InGaTlSb3 (Imm2)

InGaTlSb3 was built from InGaAlSb3 (Cm; itself made from GaSb by substitution) by rearranging the Ga and In atoms into a pattern of space group Cm, then relaxing it anew from a structure of space group Imm2, then replacing Al by Tl.

How was it computed?
PBEsol: plane-wave DFT (VASP), gave the structure
PET-MAD-S 1.6: machine-learned potential, relaxed for itself

Computing times, on virtual CPUs of a shared server
Method | k-points | One run
PBEsol (VASP) | 9×9×9 | 3.9 min on 6 CPUs
r2SCAN (VASP) | 9×9×9 | 4.7 min on 16 CPUs
PET-MAD-S 1.6 | n/a | under 1 s on 1 CPU
One run is the wall time to compute the 6-atom cell from scratch, at fixed geometry with those k-points, plus any analysis of its bands, orbitals and charges, which differs between methods.

The density of states is a broadened average over interpolated bands, and can be 20% or more from the value at the Fermi level itself. The orbitals' densities at the program's own Fermi level add up to more than the PBEsol density of states. Two such values in three are over 10% too low, and some by half.

What does the calculation predict?
Property | Method and value
Formation energy (eV/atom) | PBEsol gives 0.009, PET-MAD-S 1.6 gives −0.115
Volume per atom (Å³) | PBEsol gives 33.19, PET-MAD-S 1.6 gives 33.71
Bulk modulus (GPa) | PET-MAD-S 1.6 gives 43
Density of states at E_F (states/eV per atom) | PBEsol gives 0.05

It has no band gap in PBEsol.

What is known of its stability?
At 0 K, PET-MAD-S 1.6 finds no imaginary vibration in a supercell of 24 atoms.

Where are the atoms?
The crystal is orthorhombic (Imm2). Its primitive cell in POSCAR format:
InGaTlSb3
1.0
-4.5359 0 0
0 4.5321 0
2.2679 -2.2661 -9.6868
Tl Ga In Sb
1 1 1 3
Direct
0.6632 0.6632 0.3263
0.9991 0.9991 0.9981
0.3376 0.3376 0.6753
0.7523 0.2523 0.5046
0.4239 0.9239 0.8479
0.0739 0.5739 0.1479